Relaxed structures: CaBi2

Films of CaBi2 with (001) faces were cut to different thicknesses. Each has the bulk's composition, and bare surfaces. The in-plane lattice was held at the bulk's, and all atoms relaxed.

CaBi2 (Cmcm), relaxed in optB88-vdW (SIESTA):
{"group": "Cmcm", "cell": {"a": 4.745, "b": 17.281, "c": 4.634}, "sites": [["Bi", "4c", 0, 0.2582, 0.25], ["Bi", "4c", 0, 0.4343, 0.75], ["Ca", "4c", 0, 0.0986, 0.75]]}

The (001) surface of CaBi2 (Cmcm), 4.5 Å film, relaxed in optB88-vdW (SIESTA):
6
Lattice="8.9571 0.0472 0 -1.2808 4.5685 0 0 0 15.2534" pbc="T T F"
Bi 7.779 2.181 6.226
Bi 3.626 3.48 6.577
Ca 1.634 0.458 6.776
Ca 6.042 4.158 8.477
Bi 4.051 1.136 8.677
Bi -0.102 2.435 9.028

The (001) surface of CaBi2 (Cmcm), 6.8 Å film, relaxed in optB88-vdW (SIESTA):
9
Lattice="8.9571 0.0472 0 -1.2808 4.5685 0 0 0 17.5068" pbc="T T F"
Ca 1.506 0.422 6.364
Bi 7.435 2.084 6.369
Bi 3.323 3.395 6.443
Bi 4.284 1.201 8.753
Bi 0.447 2.589 8.753
Ca 6.016 4.15 8.753
Ca 1.506 0.422 11.143
Bi 7.435 2.084 11.138
Bi 3.323 3.395 11.064
